Relaxed structures: Y3Ru2In

Films of Y3Ru2In were cut with (110) or (101) faces. Each has the bulk's composition, and bare surfaces. Indices refer to the conventional cell of the ordered crystal (P4/mmm). The in-plane lattice was held at the bulk's, and all atoms relaxed.

The (110) surface of Y3Ru2In (P4/mmm), 9.7 Å film, relaxed in r2SCAN:
24
Lattice="10.9277 0 0 0 4.9046 0 0 0 20.2749" pbc="T T F"
Y 3.29 2.452 6.339
Y 7.638 2.452 6.339
In 5.464 0 6.438
Y 0 2.452 6.582
Ru 1.695 0 6.713
Ru 9.233 0 6.713
In 5.464 2.452 8.726
Y 3.325 0 8.908
Y 7.602 0 8.908
Ru 1.78 2.452 8.867
Ru 9.148 2.452 8.867
Y 0 0 8.978
Y 0 2.452 11.297
Ru 1.78 0 11.408
Ru 9.148 0 11.408
Y 3.325 2.452 11.367
Y 7.602 2.452 11.367
In 5.464 0 11.549
Ru 1.695 2.452 13.562
Ru 9.233 2.452 13.562
Y 0 0 13.693
In 5.464 2.452 13.837
Y 3.29 0 13.935
Y 7.638 0 13.935

The (110) surface of Y3Ru2In (P4/mmm), 9.7 Å film, relaxed in PBEsol:
24
Lattice="10.8407 0 0 0 4.8431 0 0 0 20.2749" pbc="T T F"
Y 3.256 2.422 6.383
Y 7.585 2.422 6.383
In 5.42 0 6.489
Y 0 2.422 6.617
Ru 1.693 0 6.779
Ru 9.147 0 6.779
In 5.42 2.422 8.753
Y 3.305 0 8.928
Y 7.535 0 8.928
Ru 1.761 2.422 8.871
Ru 9.08 2.422 8.871
Y 0 0 8.999
Y 0 2.422 11.276
Y 3.305 2.422 11.346
Y 7.535 2.422 11.346
Ru 1.761 0 11.404
Ru 9.08 0 11.404
In 5.42 0 11.522
Ru 1.693 2.422 13.496
Ru 9.147 2.422 13.496
Y 0 0 13.658
In 5.42 2.422 13.786
Y 3.256 0 13.892
Y 7.585 0 13.892

The (101) surface of Y3Ru2In (P4/mmm), 9.8 Å film, relaxed in r2SCAN:
18
Lattice="11.4649 0 0 0 3.4681 0 0 0 21.7805" pbc="T T F"
In 4.107 1.734 6.534
Y 7.109 0 6.775
Ru 1.314 1.734 6.839
Y 10.583 0 7.66
Y 2.285 0 8.63
Ru 8.267 1.734 8.599
Ru 0.138 1.734 9.798
Y 6.193 0 9.883
Y 9.366 0 10.89
In 3.634 1.734 10.89
Y 1.074 0 11.897
Ru 7.129 1.734 11.982
Y 4.982 0 13.151
Ru 10.465 1.734 13.182
Y 8.149 0 14.121
Ru 5.953 1.734 14.942
Y 0.158 0 15.005
In 3.16 1.734 15.246

The (101) surface of Y3Ru2In (P4/mmm), 9.8 Å film, relaxed in PBEsol:
18
Lattice="11.3687 0 0 0 3.4246 0 0 0 21.7805" pbc="T T F"
In 4.096 1.712 6.602
Y 7.077 0 6.827
Ru 1.301 1.712 6.923
Y 10.511 0 7.68
Ru 8.218 1.712 8.638
Y 2.285 0 8.672
Ru 0.135 1.712 9.819
Y 6.139 0 9.892
Y 9.287 0 10.89
In 3.603 1.712 10.89
Y 1.068 0 11.889
Ru 7.071 1.712 11.961
Y 4.921 0 13.109
Ru 10.357 1.712 13.142
Y 8.064 0 14.1
Ru 5.905 1.712 14.858
Y 0.129 0 14.953
In 3.11 1.712 15.178
